Crystal record: FeMoAs2 (Pmn21)

The starting structure is that of MnP (Pnma), with P replaced by As and Mn replaced by equal parts of Mo and Fe in one ordered arrangement.

How was it computed?
The DFT code relaxed the cell in PBE, with the DFT code's soft PAW datasets, plane waves to 420 eV, Gaussian smearing of 0.1 eV. That geometry also served for r2SCAN. A copy was also relaxed with the machine-learned potential PET-OMat-S.

Computing times, on virtual CPUs of a shared Intel Xeon (Granite Rapids) server
Method | k-points | One run
PBE | 12×7×6 | 64 s on 12 CPUs
r2SCAN | 12×7×6 | 6.9 min on 2 CPUs
PET-OMat-S | n/a | under 1 s on 1 CPU
One run is the wall time to compute the 8-atom cell from scratch, at fixed geometry with those k-points, plus any analysis of its bands, orbitals and charges, which differs between methods.

The density of states is a broadened average over interpolated bands, and can be 20% or more from the value at the Fermi level itself. Bulk FeMoAs2 was computed with parallel spins. At its relaxed geometry under PBE, the lower of two antiparallel starts ends about 55 meV per magnetic atom higher, and no other order was tried.

Where are the atoms?
The crystal is orthorhombic (Pmn21). Its primitive cell in fractional coordinates:
a, b, c = 3.348, 5.81, 6.343 Å; α, β, γ = 90°, 90°, 90°
Fe 0.5 0.2501 0.315
Fe 0 0.7499 0.815
As 0.5 0.0407 0.9196
As 0 0.4312 0.0741
As 0.5 0.5688 0.5741
As 0 0.9593 0.4196
Mo 0 0.2611 0.6912
Mo 0.5 0.7389 0.1912

What does the calculation predict?
Property | Method and value
Formation energy (eV/atom) | PBE gives −0.175, PET-OMat-S gives −0.154
Spin moment per atom (μB) | PBE gives 0.51, r2SCAN gives 0.56
Volume per atom (Å³) | PBE gives 15.42, PET-OMat-S gives 15.51
Bulk modulus (GPa) | PET-OMat-S gives 135
Density of states at E_F (states/eV per atom) | PBE gives 0.58, r2SCAN gives 0.46

It has no band gap in PBE, and the states at the Fermi level are mainly Fe d and Mo d.

What is known of its stability?
At 0 K, PET-OMat-S finds no imaginary vibration in a supercell of 16 atoms.